Relaxed structures: NbReGe2Si2

Biaxial strain was applied to NbReGe2Si2 in the (001) plane. Positive strain is tensile. Indices refer to the conventional cell of the ordered crystal (Cm). On the tetragonal axes of the simpler crystal in which Nb and Re aren't told apart, (001) is of the type {101}. The atoms and the rest of the lattice relaxed, so that the only stress is the imposed one.

NbReGe2Si2 (Cm), -1% biaxial strain in the (001) plane, relaxed in PBEsol (GPAW):
{"group": "Cm", "cell": {"a": 8.631, "b": 3.219, "c": 6.587, "beta": 111.78}, "sites": [["Ge", "2a", 0.3326, 0, 0.1685], ["Ge", "2a", 0.3351, 0, 0.6679], ["Nb", "2a", 0.0019, 0, 0.0014], ["Re", "2a", 0.0046, 0, 0.5019], ["Si", "2a", 0.1627, 0.5, 0.3339], ["Si", "2a", 0.1631, 0.5, 0.8264]]}

NbReGe2Si2 (Cm), -0.5% biaxial strain in the (001) plane, relaxed in PBEsol (GPAW):
{"group": "Cm", "cell": {"a": 8.675, "b": 3.236, "c": 6.573, "beta": 111.91}, "sites": [["Ge", "2a", 0.3326, 0, 0.1683], ["Ge", "2a", 0.3352, 0, 0.6679], ["Nb", "2a", 0.002, 0, 0.0015], ["Re", "2a", 0.0048, 0, 0.502], ["Si", "2a", 0.1624, 0.5, 0.3338], ["Si", "2a", 0.163, 0.5, 0.8264]]}

NbReGe2Si2 (Cm), +0.5% biaxial strain in the (001) plane, relaxed in PBEsol (GPAW):
{"group": "Cm", "cell": {"a": 8.762, "b": 3.268, "c": 6.547, "beta": 112.18}, "sites": [["Ge", "2a", 0.1646, 0.5, 0.3321], ["Ge", "2a", 0.1674, 0.5, 0.832], ["Nb", "2a", 0.4978, 0.5, 0.9983], ["Re", "2a", 0.4946, 0.5, 0.4978], ["Si", "2a", 0.3373, 0, 0.1736], ["Si", "2a", 0.3382, 0, 0.6663]]}

NbReGe2Si2 (Cm), +1% biaxial strain in the (001) plane, relaxed in PBEsol (GPAW):
{"group": "Cm", "cell": {"a": 8.806, "b": 3.285, "c": 6.535, "beta": 112.32}, "sites": [["Ge", "2a", 0.1646, 0.5, 0.3321], ["Ge", "2a", 0.1674, 0.5, 0.832], ["Nb", "2a", 0.4978, 0.5, 0.9983], ["Re", "2a", 0.4943, 0.5, 0.4976], ["Si", "2a", 0.3374, 0, 0.1737], ["Si", "2a", 0.3386, 0, 0.6663]]}

NbReGe2Si2 (Cm), +1% biaxial strain in the (001) plane, other dimensions held, relaxed in PBEsol (GPAW):
{"group": "Cm", "cell": {"a": 8.806, "b": 3.285, "c": 6.569, "beta": 112.25}, "sites": [["Ge", "2a", 0.1644, 0.5, 0.3321], ["Ge", "2a", 0.1673, 0.5, 0.8318], ["Nb", "2a", 0.4978, 0.5, 0.9983], ["Re", "2a", 0.4943, 0.5, 0.4976], ["Si", "2a", 0.3375, 0, 0.174], ["Si", "2a", 0.3387, 0, 0.6663]]}
